Relaxed structures: LaRuIrGa2

In LaRuIrGa2, every La atom was replaced by Sr, Y or Lu. Each began in the structure of LaRuIrGa2, and the atoms and the lattice relaxed within its symmetry.

LaRuIrGa2 (I-4m2), relaxed in SOGGA (VASP):
{"group": "I-4m2", "cell": {"a": 4.341, "c": 9.642}, "sites": [["Ga", "4e", 0, 0, 0.3688], ["Ir", "2c", 0, 0.5, 0.25], ["La", "2a", 0, 0, 0], ["Ru", "2d", 0, 0.5, 0.75]]}

LaRuIrGa2 (I-4m2), relaxed in r2SCAN+SOC (our DFT code):
{"group": "I-4m2", "cell": {"a": 4.403, "c": 9.712}, "sites": [["Ga", "4e", 0, 0, 0.3656], ["Ir", "2c", 0, 0.5, 0.25], ["La", "2a", 0, 0, 0], ["Ru", "2d", 0, 0.5, 0.75]]}

LaRuIrGa2 (I-4m2), relaxed in HSE06 (our DFT code):
{"group": "I-4m2", "cell": {"a": 4.426, "c": 9.606}, "sites": [["Ga", "4e", 0, 0, 0.3628], ["Ir", "2c", 0, 0.5, 0.25], ["La", "2a", 0, 0, 0], ["Ru", "2d", 0, 0.5, 0.75]]}

LaRuIrGa2 (I-4m2), relaxed in BLYP (SIESTA):
{"group": "I-4m2", "cell": {"a": 4.532, "c": 9.889}, "sites": [["Ga", "4e", 0, 0, 0.3652], ["Ir", "2c", 0, 0.5, 0.25], ["La", "2a", 0, 0, 0], ["Ru", "2d", 0, 0.5, 0.75]]}

SrRuIrGa2 (I-4m2), relaxed in SOGGA (VASP):
{"group": "I-4m2", "cell": {"a": 4.215, "c": 10.425}, "sites": [["Ga", "4e", 0, 0, 0.3724], ["Ir", "2c", 0, 0.5, 0.25], ["Ru", "2d", 0, 0.5, 0.75], ["Sr", "2a", 0, 0, 0]]}

SrRuIrGa2 (I-4m2), relaxed in r2SCAN+SOC (our DFT code):
{"group": "I-4m2", "cell": {"a": 4.284, "c": 10.461}, "sites": [["Ga", "4e", 0, 0, 0.3678], ["Ir", "2c", 0, 0.5, 0.25], ["Ru", "2d", 0, 0.5, 0.75], ["Sr", "2a", 0, 0, 0]]}

SrRuIrGa2 (I-4m2), relaxed in HSE06 (our DFT code):
{"group": "I-4m2", "cell": {"a": 4.376, "c": 10.21}, "sites": [["Ga", "4e", 0, 0, 0.3581], ["Ir", "2c", 0, 0.5, 0.25], ["Ru", "2d", 0, 0.5, 0.75], ["Sr", "2a", 0, 0, 0]]}

YRuIrGa2 (I-4m2), relaxed in PBEsol (our DFT code):
{"group": "I-4m2", "cell": {"a": 4.276, "c": 9.561}, "sites": [["Ga", "4e", 0, 0, 0.3716], ["Ir", "2c", 0, 0.5, 0.25], ["Ru", "2d", 0, 0.5, 0.75], ["Y", "2a", 0, 0, 0]]}

YRuIrGa2 (I-4m2), relaxed in SOGGA (VASP):
{"group": "I-4m2", "cell": {"a": 4.244, "c": 9.62}, "sites": [["Ga", "4e", 0, 0, 0.3729], ["Ir", "2c", 0, 0.5, 0.25], ["Ru", "2d", 0, 0.5, 0.75], ["Y", "2a", 0, 0, 0]]}

YRuIrGa2 (I-4m2), relaxed in r2SCAN+SOC (our DFT code):
{"group": "I-4m2", "cell": {"a": 4.321, "c": 9.536}, "sites": [["Ga", "4e", 0, 0, 0.3692], ["Ir", "2c", 0, 0.5, 0.25], ["Ru", "2d", 0, 0.5, 0.75], ["Y", "2a", 0, 0, 0]]}

YRuIrGa2 (I-4m2), relaxed in HSE06 (our DFT code):
{"group": "I-4m2", "cell": {"a": 4.364, "c": 9.372}, "sites": [["Ga", "4e", 0, 0, 0.3652], ["Ir", "2c", 0, 0.5, 0.25], ["Ru", "2d", 0, 0.5, 0.75], ["Y", "2a", 0, 0, 0]]}

YRuIrGa2 (I-4m2), relaxed in BLYP (SIESTA):
{"group": "I-4m2", "cell": {"a": 4.456, "c": 9.649}, "sites": [["Ga", "4e", 0, 0, 0.3681], ["Ir", "2c", 0, 0.5, 0.25], ["Ru", "2d", 0, 0.5, 0.75], ["Y", "2a", 0, 0, 0]]}

LuRuIrGa2 (I-4m2), relaxed in PBEsol (our DFT code):
{"group": "I-4m2", "cell": {"a": 4.257, "c": 9.466}, "sites": [["Ga", "4e", 0, 0, 0.3725], ["Ir", "2c", 0, 0.5, 0.25], ["Lu", "2a", 0, 0, 0], ["Ru", "2d", 0, 0.5, 0.75]]}

LuRuIrGa2 (I-4m2), relaxed in SOGGA (VASP):
{"group": "I-4m2", "cell": {"a": 4.218, "c": 9.565}, "sites": [["Ga", "4e", 0, 0, 0.3743], ["Ir", "2c", 0, 0.5, 0.25], ["Lu", "2a", 0, 0, 0], ["Ru", "2d", 0, 0.5, 0.75]]}

LuRuIrGa2 (I-4m2), relaxed in r2SCAN+SOC (our DFT code):
{"group": "I-4m2", "cell": {"a": 4.298, "c": 9.423}, "sites": [["Ga", "4e", 0, 0, 0.3704], ["Ir", "2c", 0, 0.5, 0.25], ["Lu", "2a", 0, 0, 0], ["Ru", "2d", 0, 0.5, 0.75]]}

LuRuIrGa2 (I-4m2), relaxed in HSE06 (our DFT code):
{"group": "I-4m2", "cell": {"a": 4.348, "c": 9.288}, "sites": [["Ga", "4e", 0, 0, 0.3659], ["Ir", "2c", 0, 0.5, 0.25], ["Lu", "2a", 0, 0, 0], ["Ru", "2d", 0, 0.5, 0.75]]}

LuRuIrGa2 (I-4m2), held on the lattice of LaRuIrGa2, relaxed in r2SCAN (our DFT code):
{"group": "I-4m2", "cell": {"a": 4.41, "c": 9.682}, "sites": [["Ga", "4e", 0, 0, 0.3652], ["Ir", "2c", 0, 0.5, 0.25], ["Lu", "2a", 0, 0, 0], ["Ru", "2d", 0, 0.5, 0.75]]}

LuRuIrGa2 (I-4m2), held on the lattice of LaRuIrGa2, relaxed in PBEsol (our DFT code):
{"group": "I-4m2", "cell": {"a": 4.361, "c": 9.656}, "sites": [["Ga", "4e", 0, 0, 0.368], ["Ir", "2c", 0, 0.5, 0.25], ["Lu", "2a", 0, 0, 0], ["Ru", "2d", 0, 0.5, 0.75]]}

LuRuIrGa2 (I-4m2), held on the lattice of LaRuIrGa2, relaxed in SOGGA (VASP):
{"group": "I-4m2", "cell": {"a": 4.341, "c": 9.643}, "sites": [["Ga", "4e", 0, 0, 0.3688], ["Ir", "2c", 0, 0.5, 0.25], ["Lu", "2a", 0, 0, 0], ["Ru", "2d", 0, 0.5, 0.75]]}

LuRuIrGa2 (I-4m2), held on the lattice of LaRuIrGa2, relaxed in r2SCAN+SOC (our DFT code):
{"group": "I-4m2", "cell": {"a": 4.403, "c": 9.712}, "sites": [["Ga", "4e", 0, 0, 0.3657], ["Ir", "2c", 0, 0.5, 0.25], ["Lu", "2a", 0, 0, 0], ["Ru", "2d", 0, 0.5, 0.75]]}

LuRuIrGa2 (I-4m2), held on the lattice of LaRuIrGa2, relaxed in HSE06 (our DFT code):
{"group": "I-4m2", "cell": {"a": 4.426, "c": 9.606}, "sites": [["Ga", "4e", 0, 0, 0.3617], ["Ir", "2c", 0, 0.5, 0.25], ["Lu", "2a", 0, 0, 0], ["Ru", "2d", 0, 0.5, 0.75]]}
